Relaxed structures: BaAgCuSe2

In BaAgCuSe2, every Cu atom was replaced by Li or Na. Each began in the structure of BaAgCuSe2, and the atoms and the lattice relaxed within its symmetry.

BaAgCuSe2 (Cmme), relaxed in PBEsol (our DFT code):
{"group": "Cmme", "cell": {"a": 5.883, "b": 13.96, "c": 5.652}, "sites": [["Ag", "4a", 0.25, 0, 0], ["Ba", "4g", 0, 0.25, 0.7555], ["Cu", "4d", 0, 0, 0.5], ["Se", "8m", 0, 0.1287, 0.2551]]}

BaAgCuSe2 (Cmme), relaxed in r2SCAN (our DFT code):
{"group": "Cmme", "cell": {"a": 6.007, "b": 14.215, "c": 5.73}, "sites": [["Ag", "4a", 0.25, 0, 0], ["Ba", "4g", 0, 0.25, 0.7541], ["Cu", "4d", 0, 0, 0.5], ["Se", "8m", 0, 0.127, 0.2566]]}

BaAgCuSe2 (Cmme), relaxed in TM (VASP):
{"group": "Cmme", "cell": {"a": 5.872, "b": 14.173, "c": 5.639}, "sites": [["Ag", "4a", 0.25, 0, 0], ["Ba", "4g", 0, 0.25, 0.7562], ["Cu", "4d", 0, 0, 0.5], ["Se", "8m", 0, 0.1287, 0.2565]]}

BaAgCuSe2 (Cmme), relaxed in HSE12+SOC (our DFT code):
{"group": "Cmme", "cell": {"a": 6.031, "b": 14.196, "c": 5.758}, "sites": [["Ag", "4a", 0.25, 0, 0], ["Ba", "4g", 0, 0.25, 0.7531], ["Cu", "4d", 0, 0, 0.5], ["Se", "8m", 0, 0.1273, 0.2542]]}

BaAgCuSe2 (Cmme), relaxed in LDA (SIESTA):
{"group": "Cmme", "cell": {"a": 5.776, "b": 14.014, "c": 5.604}, "sites": [["Ag", "4a", 0.25, 0, 0], ["Ba", "4g", 0, 0.25, 0.756], ["Cu", "4d", 0, 0, 0.5], ["Se", "8m", 0, 0.1302, 0.2552]]}

BaAgLiSe2 (Cmme), unstable to distortion according to a learned potential, relaxed in PBEsol (our DFT code):
{"group": "Cmme", "cell": {"a": 5.755, "b": 14.298, "c": 5.819}, "sites": [["Ag", "4a", 0.25, 0, 0], ["Ba", "4g", 0, 0.25, 0.2417], ["Li", "4d", 0, 0, 0.5], ["Se", "8m", 0, 0.1283, 0.7564]]}

BaAgLiSe2 (Cmme), unstable to distortion according to a learned potential, relaxed in r2SCAN (our DFT code):
{"group": "Cmme", "cell": {"a": 5.842, "b": 14.534, "c": 5.919}, "sites": [["Ag", "4a", 0.25, 0, 0], ["Ba", "4g", 0, 0.25, 0.2421], ["Li", "4d", 0, 0, 0.5], ["Se", "8m", 0, 0.1267, 0.7536]]}

BaAgLiSe2 (Cmme), unstable to distortion according to a learned potential, relaxed in TM (VASP):
{"group": "Cmme", "cell": {"a": 5.777, "b": 14.398, "c": 5.848}, "sites": [["Ag", "4a", 0.25, 0, 0], ["Ba", "4g", 0, 0.25, 0.2415], ["Li", "4d", 0, 0, 0.5], ["Se", "8m", 0, 0.1277, 0.7536]]}

BaAgLiSe2 (Cmme), unstable to distortion according to a learned potential, relaxed in LDA (SIESTA):
{"group": "Cmme", "cell": {"a": 5.714, "b": 14.252, "c": 5.754}, "sites": [["Ag", "4a", 0.25, 0, 0], ["Ba", "4g", 0, 0.25, 0.2418], ["Li", "4d", 0, 0, 0.5], ["Se", "8m", 0, 0.1292, 0.7544]]}

BaAgNaSe2 (Cmme), unstable to distortion according to a learned potential, relaxed in PBEsol (our DFT code):
{"group": "Cmme", "cell": {"a": 5.705, "b": 14.81, "c": 6.123}, "sites": [["Ag", "4a", 0.25, 0, 0], ["Ba", "4g", 0, 0.25, 0.2409], ["Na", "4d", 0, 0, 0.5], ["Se", "8m", 0, 0.1331, 0.7814]]}

BaAgNaSe2 (Cmme), unstable to distortion according to a learned potential, relaxed in r2SCAN (our DFT code):
{"group": "Cmme", "cell": {"a": 5.759, "b": 15.096, "c": 6.222}, "sites": [["Ag", "4a", 0.25, 0, 0], ["Ba", "4g", 0, 0.25, 0.2388], ["Na", "4d", 0, 0, 0.5], ["Se", "8m", 0, 0.1314, 0.7772]]}

BaAgNaSe2 (Cmme), unstable to distortion according to a learned potential, relaxed in TM (VASP):
{"group": "Cmme", "cell": {"a": 5.714, "b": 14.946, "c": 6.127}, "sites": [["Ag", "4a", 0.25, 0, 0], ["Ba", "4g", 0, 0.25, 0.2434], ["Na", "4d", 0, 0, 0.5], ["Se", "8m", 0, 0.1328, 0.7788]]}

BaAgNaSe2 (Cmme), unstable to distortion according to a learned potential, relaxed in HSE12+SOC (our DFT code):
{"group": "Cmme", "cell": {"a": 5.786, "b": 15.036, "c": 6.233}, "sites": [["Ag", "4a", 0.25, 0, 0], ["Ba", "4g", 0, 0.25, 0.2363], ["Na", "4d", 0, 0, 0.5], ["Se", "8m", 0, 0.1314, 0.778]]}

BaAgNaSe2 (Cmme), unstable to distortion according to a learned potential, relaxed in LDA (SIESTA):
{"group": "Cmme", "cell": {"a": 5.679, "b": 14.748, "c": 6.008}, "sites": [["Ag", "4a", 0.25, 0, 0], ["Ba", "4g", 0, 0.25, 0.2449], ["Na", "4d", 0, 0, 0.5], ["Se", "8m", 0, 0.134, 0.7781]]}

BaAgNaSe2 (Cmme), held on the lattice of BaAgCuSe2, relaxed in HSE06 (our DFT code):
{"group": "Cmme", "cell": {"a": 6.036, "b": 14.189, "c": 5.761}, "sites": [["Ag", "4a", 0.25, 0, 0], ["Ba", "4g", 0, 0.25, 0.7437], ["Na", "4d", 0, 0, 0.5], ["Se", "8m", 0, 0.1356, 0.2176]]}

BaAgNaSe2 (Cmme), held on the lattice of BaAgCuSe2, relaxed in PBEsol (our DFT code):
{"group": "Cmme", "cell": {"a": 5.883, "b": 13.96, "c": 5.652}, "sites": [["Ag", "4a", 0.25, 0, 0], ["Ba", "4g", 0, 0.25, 0.7389], ["Na", "4d", 0, 0, 0.5], ["Se", "8m", 0, 0.1373, 0.2152]]}

BaAgNaSe2 (Cmme), held on the lattice of BaAgCuSe2, relaxed in r2SCAN (our DFT code):
{"group": "Cmme", "cell": {"a": 6.007, "b": 14.215, "c": 5.73}, "sites": [["Ag", "4a", 0.25, 0, 0], ["Ba", "4g", 0, 0.25, 0.7419], ["Na", "4d", 0, 0, 0.5], ["Se", "8m", 0, 0.1354, 0.2179]]}

BaAgNaSe2 (Cmme), held on the lattice of BaAgCuSe2, relaxed in TM (VASP):
{"group": "Cmme", "cell": {"a": 5.873, "b": 14.173, "c": 5.638}, "sites": [["Ag", "4a", 0.25, 0, 0], ["Ba", "4g", 0, 0.25, 0.738], ["Na", "4d", 0, 0, 0.5], ["Se", "8m", 0, 0.1368, 0.2172]]}

BaAgNaSe2 (Cmme), held on the lattice of BaAgCuSe2, relaxed in LDA (SIESTA):
{"group": "Cmme", "cell": {"a": 5.775, "b": 14.015, "c": 5.603}, "sites": [["Ag", "4a", 0.25, 0, 0], ["Ba", "4g", 0, 0.25, 0.7405], ["Na", "4d", 0, 0, 0.5], ["Se", "8m", 0, 0.1373, 0.2199]]}
